Crystal record: Mg4TiSiO8 (P3m1)

This crystal was modelled from Mg4GeSiO8 (P3m1; itself made from Mg2SiO4 by substitution) by replacing Ge by Ti.

Structure relaxed by PBEsol in the program VASP. Also run on that structure: the hybrid HSE06 (VASP). Relaxed separately: the machine-learned potential SevenNet-l3i5 and r2SCAN (VASP).

Computing times, on virtual CPUs of a shared server
Method | k-points | One run
PBEsol (VASP) | 5×5×6 | 1.8 min on 1 CPU
r2SCAN (VASP) | 5×5×6 | 2.6 min on 2 CPUs
HSE06 (VASP) | 3×3×3 | 4.6 min on 4 CPUs
SevenNet-l3i5 | n/a | 1.5 s on 1 CPU
One run is the wall time to compute the 14-atom cell from scratch, at fixed geometry with those k-points, plus any analysis of its bands, orbitals and charges, which differs between methods.

The crystal is trigonal (P3m1). Its primitive cell in POSCAR format:
Mg4TiSiO8
1.0
5.9763 0 0
-2.9881 5.1756 0
0 0 4.9261
O Mg Si Ti
8 4 1 1
Direct
0.3333 0.6667 0.3072
0.8113 0.1887 0.2183
0.6667 0.3333 0.7367
0.8113 0.6226 0.2183
0.3774 0.1887 0.2183
0.1782 0.8218 0.7652
0.1782 0.3563 0.7652
0.6437 0.8218 0.7652
0.5018 0.0036 0.5021
0.9964 0.4982 0.5021
0 0 0.9894
0.5018 0.4982 0.5021
0.6667 0.3333 0.0703
0.3333 0.6667 0.9395

Mg has 6 O at 1.99 to 2.26 Å; Ti has 4 O at 1.81 to 1.82 Å; Si has 4 O at 1.64 to 1.67 Å.

Band gap (eV): PBEsol gives 4.52, HSE06 gives 6.31, r2SCAN gives 5.00
Formation energy (eV/atom): PBEsol gives −2.877, SevenNet-l3i5 gives −2.772, r2SCAN gives −3.073
Volume per atom (Å³): PBEsol gives 10.88, SevenNet-l3i5 gives 11.21, r2SCAN gives 10.83
Mean static permittivity: PBEsol gives 8.7
Bulk modulus (GPa): PBEsol gives 116, SevenNet-l3i5 gives 105
Harmonic-mean hole mass (m_e): PBEsol gives 2.87, r2SCAN gives 2.99

In PBEsol the valence edge is mainly O p. Local-orbital PBE in the program CP2K has no result, as it failed a test of convergence.

At 0 K, PBEsol finds no imaginary vibration at the zone centre.